Relaxed structures: AuSbTe2

Films of AuSbTe2 with (11-20) faces were cut to different thicknesses. Each has the bulk's composition, and bare surfaces. The in-plane lattice was held at the bulk's, and all atoms relaxed.

AuSbTe2 (R3m), relaxed in PBEsol (VASP):
{"group": "R3m", "cell": {"a": 4.145, "c": 21.28}, "sites": [["Au", "3a", 0, 0, 0.625], ["Sb", "3a", 0, 0, 0.363], ["Te", "3a", 0, 0, 0.1205], ["Te", "3a", 0, 0, 0.8914]]}

The (11-20) surface of AuSbTe2 (R3m), 4.2 Å film, relaxed in PBEsol (VASP):
8
Lattice="7.4876 0.0117 0 -2.3046 6.7984 0 0 0 15.0781" pbc="T T F"
Te 3.795 2.278 6.348
Te 1.224 4.833 6.547
Sb 6.401 0.459 6.934
Au -1.055 6.051 7.362
Au 0.097 2.652 7.716
Sb 5.249 3.859 8.144
Te 2.377 1.433 8.531
Te 2.643 5.677 8.73

The (11-20) surface of AuSbTe2 (R3m), 6.2 Å film, relaxed in PBEsol (VASP):
12
Lattice="7.4876 0.0117 0 -2.3046 6.7984 0 0 0 17.1562" pbc="T T F"
Te 3.848 2.52 6.473
Te 0.888 4.171 6.458
Sb 6.628 0.927 6.751
Au -1.067 5.969 6.768
Te 2.446 0.965 8.578
Au 0.1 2.631 8.578
Sb 5.146 4.118 8.578
Te 2.809 5.972 8.578
Sb 6.628 0.927 10.405
Au -1.067 5.969 10.388
Te 3.848 2.52 10.683
Te 0.888 4.171 10.698

The (11-20) surface of AuSbTe2 (R3m), 8.3 Å film, relaxed in PBEsol (VASP):
16
Lattice="7.4876 0.0117 0 -2.3046 6.7984 0 0 0 19.2343" pbc="T T F"
Te 0.659 3.513 5.693
Sb 6.317 1.3 6.432
Te 3.928 2.803 6.478
Au -0.128 5.553 7.067
Au 0.025 2.704 8.417
Te 2.736 6.204 8.487
Sb 5.175 4.385 8.623
Te 2.021 0.778 8.708
Te 0.869 4.178 10.527
Sb 6.327 0.986 10.611
Te 3.889 2.805 10.748
Au -1.127 6.103 10.817
Au 1.024 2.153 12.167
Sb 5.165 4.699 12.802
Te 2.775 6.203 12.756
Te 1.811 0.114 13.541
